Crystal record: BaCr2O4 (Pmn21)

The starting structure is Materials Project mp-541137.

VASP relaxed the atoms and the lattice in PBE+U, with PBE PAW potentials (O, Cr_pv, Ba_sv_GW), a 520 eV cutoff, Gaussian smearing of 0.05 eV, U = 3.7 eV on Cr d and 4×2×4 k-points along the computed cell's own vectors. r2SCAN was run once at that geometry, with no U, from the same starting spins. Its potential for Cr has the 3p shell in the core. The spins are collinear and spin–orbit coupling is left out, so no moment has an orbital part. An atom's moment is the part within a sphere round it, so the atoms' moments needn't add up to the cell's. In a test, such moments on V to Ni lay typically 0.2 to 0.4 μB from measured ordered moments. In a test, a search of spin orders like the one below ended with antiparallel spins for three in four known antiferromagnets, and with parallel ones for seven in eight ferromagnets.

Computing times, on virtual CPUs of a shared server
Method | k-points | Work | Runs | Total CPU time
PBE+U (VASP) | 4×2×4 | 1 cell of 28 atoms, relaxed | 6 | 6 h
r2SCAN (VASP) | 4×2×4 | 1 cell of 28 atoms, fixed geometry | 1 | 87 min
A total includes any relaxation, mostly from another method's geometry, and further runs for band edges, spin states, other properties or references, whose cells and meshes can differ.

The relaxed crystal lies within 0.1 Å of the higher symmetry Pmmn. In a test of crystals so near a higher symmetry, about one in twenty had stopped over 1 meV per atom short of its minimum. The PBE+U formation energy is against the pure elements, each relaxed by the same method but with no U on Cr. It includes the fitted corrections of Wang et al. (2021) that the Materials Project uses: −0.687 eV for each O and −1.999 eV for each Cr. In a test on known compounds, such values lay typically 0.05 eV per atom from measured enthalpies, and over 0.18 in one case of ten. It doesn't show whether the crystal is stable against other compounds.

The crystal is orthorhombic (Pmn21). Its 28-atom cell in JSON:
{"lattice_angstrom": [[6.045, 0.0, 0.0], [0.0, 12.3678, 0.0], [0.0, 0.0, 5.2634]], "species": ["O", "O", "O", "O", "O", "O", "O", "O", "O", "O", "O", "O", "O", "O", "O", "O", "Cr", "Cr", "Cr", "Cr", "Cr", "Cr", "Cr", "Cr", "Ba", "Ba", "Ba", "Ba"], "fractional": [[0.5021, 0.1631, 0.3331], [0.5021, 0.8369, 0.3331], [0.0021, 0.3369, 0.6669], [0.0021, 0.6631, 0.6669], [0.5018, 0.3307, 0.6701], [0.5018, 0.6693, 0.6701], [0.0018, 0.1693, 0.3299], [0.0018, 0.8307, 0.3299], [0.2518, 0.3385, 0.1658], [0.7458, 0.6617, 0.1662], [0.7518, 0.1615, 0.8342], [0.2458, 0.8383, 0.8338], [0.2458, 0.1617, 0.8338], [0.7518, 0.8385, 0.8342], [0.7458, 0.3383, 0.1662], [0.2518, 0.6615, 0.1658], [0.9987, 0.2557, 0.9973], [0.9987, 0.7443, 0.9973], [0.4987, 0.2443, 0.0027], [0.4987, 0.7557, 0.0027], [0.2516, 0.2501, 0.4995], [0.7516, 0.7501, 0.5005], [0.7516, 0.2499, 0.5005], [0.2516, 0.7499, 0.4995], [0.9984, 0.5, 0.3671], [0.4984, 0.0, 0.6329], [0.9982, 0.0, 0.0558], [0.4982, 0.5, 0.9442]]}

Spin moments in μB, in the same order of atoms:
PBE+U: 0.01 −0.01 −0.01 0.01 0.01 −0.01 −0.01 0.01 −0.01 −0.01 0.01 0.01 −0.01 −0.01 0.01 0.01 2.93 −2.93 −2.93 2.93 2.93 2.93 −2.93 −2.93 0.00 0.00 0.00 0.00
r2SCAN: 0.00 0.00 0.00 0.00 0.00 0.00 0.00 0.00 0.00 −0.01 0.00 0.01 −0.01 0.00 0.01 0.00 2.85 −2.85 −2.85 2.85 2.86 2.86 −2.86 −2.86 0.00 0.00 0.00 0.00

Net spin moment of the 28-atom cell: PBE+U gives 0.00 μB, r2SCAN gives 0.00 μB
Formation energy: PBE+U gives −2.626 eV/atom
Volume: PBE+U gives 14.05 Å³ per atom

In PBE+U the state given has antiparallel spins that cancel, and a gap at the computed k-points. Its spins started with sizes of 4 μB on Cr. The crystal was first relaxed from a start with parallel spins, and two other patterns of signs were then tried at that geometry. The lower lay 5 meV per atom of Cr below the first state, so it was relaxed in its turn and is the one given. The first had parallel spins, with a net moment of 24.00 μB for this cell. So small a difference leaves the true order open. The relaxation kept the symmetry of the atoms and their starting spins. Any distortions of under 0.02 Å were then averaged out. The crystal started in the space group Pmmn and ended in Pmn21. That change may belong to this one state at 0 K, and need not be seen in a sample.